Relaxed structures: MgSiN2

Biaxial strain was applied to MgSiN2 in the (0001) plane. Positive strain is tensile. Indices refer to the conventional cell of the ordered crystal (R3m). The atoms and the rest of the lattice relaxed, so that the only stress is the imposed one.

MgSiN2 (R3m), -3% biaxial strain in the (0001) plane, relaxed in PBE (VASP):
{"group": "R3m", "cell": {"a": 3.005, "c": 16.137}, "sites": [["Mg", "3a", 0, 0, 0.4979], ["N", "3a", 0, 0, 0.1107], ["N", "3a", 0, 0, 0.6321], ["Si", "3a", 0, 0, 0.0093]]}

MgSiN2 (R3m), -1.5% biaxial strain in the (0001) plane, relaxed in PBE (VASP):
{"group": "R3m", "cell": {"a": 3.052, "c": 16.058}, "sites": [["Mg", "3a", 0, 0, 0.5028], ["N", "3a", 0, 0, 0.3676], ["N", "3a", 0, 0, 0.8887], ["Si", "3a", 0, 0, 0.9909]]}

MgSiN2 (R3m), +1.5% biaxial strain in the (0001) plane, relaxed in PBE (VASP):
{"group": "R3m", "cell": {"a": 3.145, "c": 15.901}, "sites": [["Mg", "3a", 0, 0, 0.5041], ["N", "3a", 0, 0, 0.3672], ["N", "3a", 0, 0, 0.8875], ["Si", "3a", 0, 0, 0.9912]]}

MgSiN2 (R3m), +3% biaxial strain in the (0001) plane, relaxed in PBE (VASP):
{"group": "R3m", "cell": {"a": 3.191, "c": 15.822}, "sites": [["Mg", "3a", 0, 0, 0.4953], ["N", "3a", 0, 0, 0.1131], ["N", "3a", 0, 0, 0.6329], ["Si", "3a", 0, 0, 0.0086]]}

MgSiN2 (R3m), +3% biaxial strain in the (0001) plane, other dimensions held, relaxed in PBE (VASP):
{"group": "R3m", "cell": {"a": 3.191, "c": 15.979}, "sites": [["Mg", "3a", 0, 0, 0.4952], ["N", "3a", 0, 0, 0.1126], ["N", "3a", 0, 0, 0.6332], ["Si", "3a", 0, 0, 0.009]]}
